Relaxed structures: Cs2PdCl6

In Cs2PdCl6, every Cs atom was replaced by K or Rb. Each began in the structure of Cs2PdCl6, and the atoms and the lattice relaxed within its symmetry.

Cs2PdCl6 (Fm-3m), relaxed in PBE (VASP):
{"group": "Fm-3m", "cell": {"a": 10.547}, "sites": [["Cl", "24e", 0, 0, 0.2227], ["Cs", "8c", 0.25, 0.25, 0.25], ["Pd", "4a", 0, 0, 0]]}

K2PdCl6 (Fm-3m), relaxed in PBE (VASP):
{"group": "Fm-3m", "cell": {"a": 9.955}, "sites": [["Cl", "24e", 0, 0, 0.2351], ["K", "8c", 0.25, 0.25, 0.25], ["Pd", "4a", 0, 0, 0]]}

Rb2PdCl6 (Fm-3m), relaxed in PBE (VASP):
{"group": "Fm-3m", "cell": {"a": 10.18}, "sites": [["Cl", "24e", 0, 0, 0.2303], ["Pd", "4a", 0, 0, 0], ["Rb", "8c", 0.25, 0.25, 0.25]]}

Rb2PdCl6 (Fm-3m), held on the lattice of Cs2PdCl6, relaxed in PBE (VASP):
{"group": "Fm-3m", "cell": {"a": 10.547}, "sites": [["Cl", "24e", 0, 0, 0.2228], ["Pd", "4a", 0, 0, 0], ["Rb", "8c", 0.25, 0.25, 0.25]]}
